Monoclinic MgRh6Pt from first principles

MgRh6Pt was derived from MgRh6Ni (C2/m) by replacing Ni by Pt.

Structure relaxed by PBEsol in the program GPAW. Relaxed separately: the machine-learned potential PET-OMat-S.

Computing times, on virtual CPUs of a shared Intel Xeon server
Method | k-points | One run
PBEsol (GPAW) | 11×11×6 | 4.4 min on 8 CPUs
r2SCAN (VASP) | 11×11×6 | not given
OFR2 (VASP) | 11×11×6 | not given
PET-OMat-S | n/a | under 1 s on 1 CPU
One run is the wall time to compute the 8-atom cell from scratch, at fixed geometry with those k-points, plus any analysis of its bands, orbitals and charges, which differs between methods.

The density of states is a broadened average over interpolated bands, and can be 20% or more from the value at the Fermi level itself. A review of the runs doubts the density of states, as the average over energy may be far from the value at the Fermi level itself, and can even change the other way.

The crystal is monoclinic, C2/m (No. 12), with a = 8.530 Å, b = 3.840 Å, c = 7.682 Å, β = 116.9°. Its sites are Mg 2a (0, 0, 0); Pt 2c (0, 0, 1/2); Rh 4i (0.750, 0, 0.124), 4i (0.247, 0, 0.372), 4i (0.498, 0, 0.253).

Formation energy (eV/atom): PBEsol gives −0.105, PET-OMat-S gives −0.122
Volume per atom (Å³): PBEsol gives 14.02, PET-OMat-S gives 14.46
Bulk modulus (GPa): PET-OMat-S gives 206
Density of states at E_F (states/eV per atom): PBEsol gives 1.19

It has no band gap in PBEsol, and the states at the Fermi level are mainly Rh d.

At 0 K, PET-OMat-S finds no imaginary vibration in a supercell of 64 atoms.